Orthorhombic TlCr5O8 from first principles

The starting structure is that of LiGa5O8 (Pmna), with Ga replaced by Cr, and Li replaced by Tl.

Method
VASP relaxed the atoms and the lattice in PBE+U, with PBE PAW potentials (O, Cr_pv, Tl_d), a 520 eV cutoff, Gaussian smearing of 0.05 eV, U = 3.7 eV on Cr d and 4×4×3 k-points along the computed cell's own vectors. r2SCAN was run once at that geometry, with no U, from the same starting spins. Its potential for Cr has the 3p shell in the core. The spins are collinear and spin–orbit coupling is left out, so no moment has an orbital part. An atom's moment is the part within a sphere round it, so the atoms' moments needn't add up to the cell's. In a test, such moments on V to Ni lay typically 0.2 to 0.4 μB from measured ordered moments. In a test, a search of spin orders like the one below ended with antiparallel spins for three in four known antiferromagnets, and with parallel ones for seven in eight ferromagnets.

Computing times, on virtual CPUs of a shared server
Method | k-points | Work | Runs | Total CPU time
PBE+U (VASP) | 4×4×3 | 1 cell of 28 atoms, relaxed | 6 | 5.1 h
r2SCAN (VASP) | 4×4×3 | 1 cell of 28 atoms, fixed geometry | 1 | 82 min
A total includes any relaxation, mostly from another method's geometry, and further runs for band edges, spin states, other properties or references, whose cells and meshes can differ.

The PBE+U formation energy is against the pure elements, each relaxed by the same method but with no U on Cr. It includes the fitted corrections of Wang et al. (2021) that the Materials Project uses: −0.687 eV for each O and −1.999 eV for each Cr. In a test on known compounds, such values lay typically 0.05 eV per atom from measured enthalpies, and over 0.18 in one case of ten. It doesn't show whether the crystal is stable against other compounds.

Structure
The crystal is orthorhombic, Pmna (No. 53), with a = 6.342 Å, b = 6.551 Å, c = 8.093 Å. These and the sites are of the conventional cell, and the computed one has 28 atoms.

Element | Site | Position | Spin moment in PBE+U (μB) | Spin moment in r2SCAN (μB)
O | 4h | 0, 0.0336, 0.2496 | −0.07 | −0.05
O | 8i | 0.2187, 0.2230, 1/2 | −0.04 | −0.02
O | 4h | 0, 0.4419, 0.2210 | −0.02 | 0.00
Cr | 4h | 0, 0.7548, 0.1277 | 3.71 | 3.67
Cr | 2b | 0, 0, 1/2 | 3.00 | 2.95
Cr | 4g | 1/4, 0.2345, 1/4 | 3.04 | 3.02
Tl | 2c | 0, 1/2, 1/2 | 0.07 | 0.09

Results
Property | Method and value
Net spin moment of the 28-atom cell | PBE+U gives 34.00 μB, r2SCAN gives 33.96 μB
Formation energy | PBE+U gives −1.934 eV/atom
Volume | PBE+U gives 12.01 Å³ per atom

In PBE+U the state given has parallel spins, and a gap at the computed k-points. Its spins started with sizes of 4 μB on Cr. The crystal was first relaxed from a start with parallel spins, and two other patterns of signs were then tried at that geometry. The first state is the one given. The nearest other had antiparallel spins that don't cancel, with a net moment of 10.00 μB for this cell, and lay 13 meV per atom of Cr above it. An order that wasn't tried may lie lower. The relaxation kept the symmetry of the atoms and their starting spins. Any distortions of under 0.02 Å were then averaged out.